Relaxed structures: La5PtZn4

Films of La5PtZn4 with (110) faces were cut to different thicknesses. Each has the bulk's composition, and bare surfaces. The in-plane lattice was held at the bulk's, and all atoms relaxed.

The (110) surface of La5PtZn4 (P4/mmm), 5.2 Å film, relaxed in r2SCAN:
20
Lattice="18.6378 0 0 0 5.2894 0 0 0 15.6045" pbc="T T F"
La 3.709 2.645 6.21
La 14.928 2.645 6.21
La 0 2.645 6.434
La 7.545 2.645 6.469
La 11.093 2.645 6.469
Zn 2.057 0 6.865
Zn 5.362 0 6.872
Pt 9.319 0 6.909
Zn 13.276 0 6.872
Zn 16.581 0 6.865
Zn 2.057 2.645 8.74
Zn 5.362 2.645 8.733
Pt 9.319 2.645 8.695
Zn 13.276 2.645 8.733
Zn 16.581 2.645 8.74
La 7.545 0 9.135
La 11.093 0 9.135
La 0 0 9.171
La 3.709 0 9.394
La 14.928 0 9.394

The (110) surface of La5PtZn4 (P4/mmm), 5.2 Å film, relaxed in PBEsol:
20
Lattice="18.3148 0 0 0 5.2086 0 0 0 15.6045" pbc="T T F"
La 0 2.604 6.318
La 3.577 2.604 6.274
La 14.738 2.604 6.274
La 7.398 2.604 6.461
La 10.917 2.604 6.461
Zn 1.862 0 6.868
Zn 5.305 0 6.885
Pt 9.157 0 6.929
Zn 13.01 0 6.885
Zn 16.453 0 6.868
Zn 1.862 2.604 8.736
Zn 5.305 2.604 8.719
Pt 9.157 2.604 8.676
Zn 13.01 2.604 8.719
Zn 16.453 2.604 8.736
La 7.398 0 9.144
La 10.917 0 9.144
La 0 0 9.286
La 3.577 0 9.331
La 14.738 0 9.331

The (110) surface of La5PtZn4 (P4/mmm), 7.8 Å film, relaxed in r2SCAN:
30
Lattice="18.6378 0 0 0 5.2894 0 0 0 18.2089" pbc="T T F"
La 0 2.645 6.538
La 3.776 2.645 6.519
La 7.589 2.645 6.51
La 11.049 2.645 6.51
La 14.862 2.645 6.519
Zn 1.905 0 6.616
Zn 5.569 0 6.574
Zn 13.068 0 6.574
Zn 16.733 0 6.616
Pt 9.319 0 6.765
La 0 0 9.104
La 3.775 0 9.104
La 7.55 0 9.104
La 11.088 0 9.104
La 14.863 0 9.104
Zn 1.896 2.645 9.104
Zn 5.6 2.645 9.104
Pt 9.319 2.645 9.104
Zn 13.038 2.645 9.104
Zn 16.741 2.645 9.104
Pt 9.319 0 11.444
Zn 1.905 0 11.593
Zn 5.569 0 11.635
Zn 13.068 0 11.635
Zn 16.733 0 11.593
La 0 2.645 11.67
La 3.776 2.645 11.69
La 7.589 2.645 11.699
La 11.049 2.645 11.699
La 14.862 2.645 11.69

The (110) surface of La5PtZn4 (P4/mmm), 7.8 Å film, relaxed in PBEsol:
30
Lattice="18.3148 0 0 0 5.2086 0 0 0 18.2089" pbc="T T F"
La 7.462 2.604 6.526
La 10.853 2.604 6.526
Zn 1.859 0 6.637
Zn 5.48 0 6.615
Zn 12.835 0 6.615
Zn 16.455 0 6.637
La 0 2.604 6.572
La 3.707 2.604 6.553
La 14.608 2.604 6.553
Pt 9.157 0 6.779
La 0 0 9.104
La 3.708 0 9.104
La 7.412 0 9.104
La 10.902 0 9.104
La 14.607 0 9.104
Zn 1.864 2.604 9.104
Zn 5.51 2.604 9.104
Pt 9.157 2.604 9.104
Zn 12.804 2.604 9.104
Zn 16.451 2.604 9.104
Pt 9.157 0 11.43
Zn 1.859 0 11.572
Zn 5.48 0 11.594
Zn 12.835 0 11.594
Zn 16.455 0 11.572
La 0 2.604 11.637
La 3.707 2.604 11.656
La 7.462 2.604 11.683
La 10.853 2.604 11.683
La 14.608 2.604 11.656

The (110) surface of La5PtZn4 (P4/mmm), 10.4 Å film, relaxed in r2SCAN:
40
Lattice="18.6378 0 0 0 5.2894 0 0 0 20.8134" pbc="T T F"
La 0 2.645 6.36
La 3.754 2.645 6.358
La 7.587 2.645 6.442
La 11.051 2.645 6.442
La 14.884 2.645 6.358
Zn 1.865 0 6.703
Zn 5.533 0 6.702
Zn 13.105 0 6.702
Zn 16.773 0 6.703
Pt 9.319 0 6.844
Zn 1.857 2.645 8.8
Pt 9.319 2.645 8.823
Zn 16.781 2.645 8.8
Zn 5.52 2.645 8.86
Zn 13.118 2.645 8.86
La 7.543 0 9.193
La 11.095 0 9.193
La 0 0 9.326
La 3.705 0 9.29
La 14.933 0 9.29
La 0 2.645 11.488
La 3.705 2.645 11.524
La 14.933 2.645 11.524
La 7.543 2.645 11.62
La 11.095 2.645 11.62
Zn 1.857 0 12.013
Zn 5.52 0 11.953
Pt 9.319 0 11.99
Zn 13.118 0 11.953
Zn 16.781 0 12.013
Pt 9.319 2.645 13.97
Zn 1.865 2.645 14.11
Zn 5.533 2.645 14.111
Zn 13.105 2.645 14.111
Zn 16.773 2.645 14.11
La 7.587 0 14.372
La 11.051 0 14.372
La 0 0 14.454
La 3.754 0 14.455
La 14.884 0 14.455

The (110) surface of La5PtZn4 (P4/mmm), 10.4 Å film, relaxed in PBEsol:
40
Lattice="18.3148 0 0 0 5.2086 0 0 0 20.8134" pbc="T T F"
La 0 2.604 6.386
La 3.675 2.604 6.393
La 14.64 2.604 6.393
La 7.449 2.604 6.475
La 10.866 2.604 6.475
Zn 1.815 0 6.776
Zn 5.44 0 6.778
Zn 12.875 0 6.778
Zn 16.5 0 6.776
Pt 9.157 0 6.897
Zn 1.821 2.604 8.806
Pt 9.157 2.604 8.84
Zn 16.494 2.604 8.806
Zn 5.423 2.604 8.862
Zn 12.892 2.604 8.862
La 7.41 0 9.241
La 10.905 0 9.241
La 3.639 0 9.32
La 14.676 0 9.32
La 0 0 9.36
La 0 2.604 11.454
La 3.639 2.604 11.493
La 14.676 2.604 11.493
La 7.41 2.604 11.572
La 10.905 2.604 11.572
Zn 1.821 0 12.008
Zn 5.423 0 11.952
Pt 9.157 0 11.973
Zn 12.892 0 11.952
Zn 16.494 0 12.008
Pt 9.157 2.604 13.916
Zn 1.815 2.604 14.037
Zn 5.44 2.604 14.035
Zn 12.875 2.604 14.035
Zn 16.5 2.604 14.037
La 7.449 0 14.338
La 10.866 0 14.338
La 0 0 14.428
La 3.675 0 14.42
La 14.64 0 14.42
